Relaxed structures: BaAg2InSe4

In BaAg2InSe4, every In atom was replaced by Al, Ga or Tl. Each began in the structure of BaAg2InSe4, and the atoms and the lattice relaxed within its symmetry.

BaAg2InSe4 (I-42m), relaxed in PBEsol (our DFT code):
{"group": "I-42m", "cell": {"a": 7.185, "c": 8.136}, "sites": [["Ag", "4d", 0, 0.5, 0.25], ["Ba", "2a", 0, 0, 0], ["In", "2b", 0, 0, 0.5], ["Se", "8i", 0.2076, 0.2076, 0.3114]]}

BaAg2InSe4 (I-42m), relaxed in LDA (GPAW):
{"group": "I-42m", "cell": {"a": 7.106, "c": 8.056}, "sites": [["Ag", "4d", 0, 0.5, 0.25], ["Ba", "2a", 0, 0, 0], ["In", "2b", 0, 0, 0.5], ["Se", "8i", 0.2082, 0.2082, 0.3126]]}

BaAg2InSe4 (I-42m), relaxed in r2SCAN+SOC (our DFT code):
{"group": "I-42m", "cell": {"a": 7.273, "c": 8.289}, "sites": [["Ag", "4d", 0, 0.5, 0.25], ["Ba", "2a", 0, 0, 0], ["In", "2b", 0, 0, 0.5], ["Se", "8i", 0.2054, 0.2054, 0.315]]}

BaAg2InSe4 (I-42m), relaxed in MS0 (VASP):
{"group": "I-42m", "cell": {"a": 7.25, "c": 8.369}, "sites": [["Ag", "4d", 0, 0.5, 0.25], ["Ba", "2a", 0, 0, 0], ["In", "2b", 0, 0, 0.5], ["Se", "8i", 0.2048, 0.2048, 0.3127]]}

BaAg2InSe4 (I-42m), relaxed in HSE06 (our DFT code):
{"group": "I-42m", "cell": {"a": 7.286, "c": 8.302}, "sites": [["Ag", "4d", 0, 0.5, 0.25], ["Ba", "2a", 0, 0, 0], ["In", "2b", 0, 0, 0.5], ["Se", "8i", 0.2036, 0.2036, 0.3125]]}

BaAg2AlSe4 (I-42m), relaxed in PBEsol (our DFT code):
{"group": "I-42m", "cell": {"a": 7.05, "c": 8.045}, "sites": [["Ag", "4d", 0, 0.5, 0.25], ["Al", "2b", 0, 0, 0.5], ["Ba", "2a", 0, 0, 0], ["Se", "8i", 0.1984, 0.1984, 0.3325]]}

BaAg2AlSe4 (I-42m), relaxed in r2SCAN+SOC (our DFT code):
{"group": "I-42m", "cell": {"a": 7.129, "c": 8.2}, "sites": [["Ag", "4d", 0, 0.5, 0.25], ["Al", "2b", 0, 0, 0.5], ["Ba", "2a", 0, 0, 0], ["Se", "8i", 0.1959, 0.1959, 0.3357]]}

BaAg2AlSe4 (I-42m), relaxed in MS0 (VASP):
{"group": "I-42m", "cell": {"a": 7.103, "c": 8.285}, "sites": [["Ag", "4d", 0, 0.5, 0.25], ["Al", "2b", 0, 0, 0.5], ["Ba", "2a", 0, 0, 0], ["Se", "8i", 0.1953, 0.1953, 0.334]]}

BaAg2AlSe4 (I-42m), relaxed in HSE06 (our DFT code):
{"group": "I-42m", "cell": {"a": 7.136, "c": 8.217}, "sites": [["Ag", "4d", 0, 0.5, 0.25], ["Al", "2b", 0, 0, 0.5], ["Ba", "2a", 0, 0, 0], ["Se", "8i", 0.1952, 0.1952, 0.335]]}

BaAg2GaSe4 (I-42m), relaxed in PBEsol (our DFT code):
{"group": "I-42m", "cell": {"a": 7.063, "c": 8.022}, "sites": [["Ag", "4d", 0, 0.5, 0.25], ["Ba", "2a", 0, 0, 0], ["Ga", "2b", 0, 0, 0.5], ["Se", "8i", 0.1992, 0.1992, 0.3302]]}

BaAg2GaSe4 (I-42m), relaxed in r2SCAN+SOC (our DFT code):
{"group": "I-42m", "cell": {"a": 7.144, "c": 8.175}, "sites": [["Ag", "4d", 0, 0.5, 0.25], ["Ba", "2a", 0, 0, 0], ["Ga", "2b", 0, 0, 0.5], ["Se", "8i", 0.1968, 0.1968, 0.3331]]}

BaAg2GaSe4 (I-42m), relaxed in MS0 (VASP):
{"group": "I-42m", "cell": {"a": 7.116, "c": 8.282}, "sites": [["Ag", "4d", 0, 0.5, 0.25], ["Ba", "2a", 0, 0, 0], ["Ga", "2b", 0, 0, 0.5], ["Se", "8i", 0.1963, 0.1963, 0.3309]]}

BaAg2GaSe4 (I-42m), relaxed in HSE06 (our DFT code):
{"group": "I-42m", "cell": {"a": 7.155, "c": 8.203}, "sites": [["Ag", "4d", 0, 0.5, 0.25], ["Ba", "2a", 0, 0, 0], ["Ga", "2b", 0, 0, 0.5], ["Se", "8i", 0.196, 0.196, 0.3316]]}

BaAg2TlSe4 (I-42m), relaxed in PBEsol (our DFT code):
{"group": "I-42m", "cell": {"a": 7.223, "c": 8.171}, "sites": [["Ag", "4d", 0, 0.5, 0.25], ["Ba", "2a", 0, 0, 0], ["Se", "8i", 0.2114, 0.2114, 0.3027], ["Tl", "2b", 0, 0, 0.5]]}

BaAg2TlSe4 (I-42m), relaxed in LDA (GPAW):
{"group": "I-42m", "cell": {"a": 7.144, "c": 8.08}, "sites": [["Ag", "4d", 0, 0.5, 0.25], ["Ba", "2a", 0, 0, 0], ["Se", "8i", 0.2118, 0.2118, 0.3044], ["Tl", "2b", 0, 0, 0.5]]}

BaAg2TlSe4 (I-42m), relaxed in r2SCAN+SOC (our DFT code):
{"group": "I-42m", "cell": {"a": 7.311, "c": 8.307}, "sites": [["Ag", "4d", 0, 0.5, 0.25], ["Ba", "2a", 0, 0, 0], ["Se", "8i", 0.2088, 0.2088, 0.307], ["Tl", "2b", 0, 0, 0.5]]}

BaAg2TlSe4 (I-42m), relaxed in MS0 (VASP):
{"group": "I-42m", "cell": {"a": 7.278, "c": 8.406}, "sites": [["Ag", "4d", 0, 0.5, 0.25], ["Ba", "2a", 0, 0, 0], ["Se", "8i", 0.2082, 0.2082, 0.3055], ["Tl", "2b", 0, 0, 0.5]]}

BaAg2TlSe4 (I-42m), relaxed in HSE06 (our DFT code):
{"group": "I-42m", "cell": {"a": 7.316, "c": 8.345}, "sites": [["Ag", "4d", 0, 0.5, 0.25], ["Ba", "2a", 0, 0, 0], ["Se", "8i", 0.2069, 0.2069, 0.3065], ["Tl", "2b", 0, 0, 0.5]]}

BaAg2AlSe4 (I-42m), held on the lattice of BaAg2InSe4, relaxed in r2SCAN (our DFT code):
{"group": "I-42m", "cell": {"a": 7.274, "c": 8.29}, "sites": [["Ag", "4d", 0, 0.5, 0.25], ["Al", "2b", 0, 0, 0.5], ["Ba", "2a", 0, 0, 0], ["Se", "8i", 0.1935, 0.1935, 0.3352]]}

BaAg2AlSe4 (I-42m), held on the lattice of BaAg2InSe4, relaxed in PBEsol (our DFT code):
{"group": "I-42m", "cell": {"a": 7.185, "c": 8.136}, "sites": [["Ag", "4d", 0, 0.5, 0.25], ["Al", "2b", 0, 0, 0.5], ["Ba", "2a", 0, 0, 0], ["Se", "8i", 0.1962, 0.1962, 0.3317]]}

BaAg2AlSe4 (I-42m), held on the lattice of BaAg2InSe4, relaxed in r2SCAN+SOC (our DFT code):
{"group": "I-42m", "cell": {"a": 7.273, "c": 8.289}, "sites": [["Ag", "4d", 0, 0.5, 0.25], ["Al", "2b", 0, 0, 0.5], ["Ba", "2a", 0, 0, 0], ["Se", "8i", 0.1936, 0.1936, 0.3352]]}

BaAg2AlSe4 (I-42m), held on the lattice of BaAg2InSe4, relaxed in MS0 (VASP):
{"group": "I-42m", "cell": {"a": 7.25, "c": 8.368}, "sites": [["Ag", "4d", 0, 0.5, 0.25], ["Al", "2b", 0, 0, 0.5], ["Ba", "2a", 0, 0, 0], ["Se", "8i", 0.1929, 0.1929, 0.3334]]}

BaAg2AlSe4 (I-42m), held on the lattice of BaAg2InSe4, relaxed in HSE06 (our DFT code):
{"group": "I-42m", "cell": {"a": 7.286, "c": 8.302}, "sites": [["Ag", "4d", 0, 0.5, 0.25], ["Al", "2b", 0, 0, 0.5], ["Ba", "2a", 0, 0, 0], ["Se", "8i", 0.1925, 0.1925, 0.334]]}
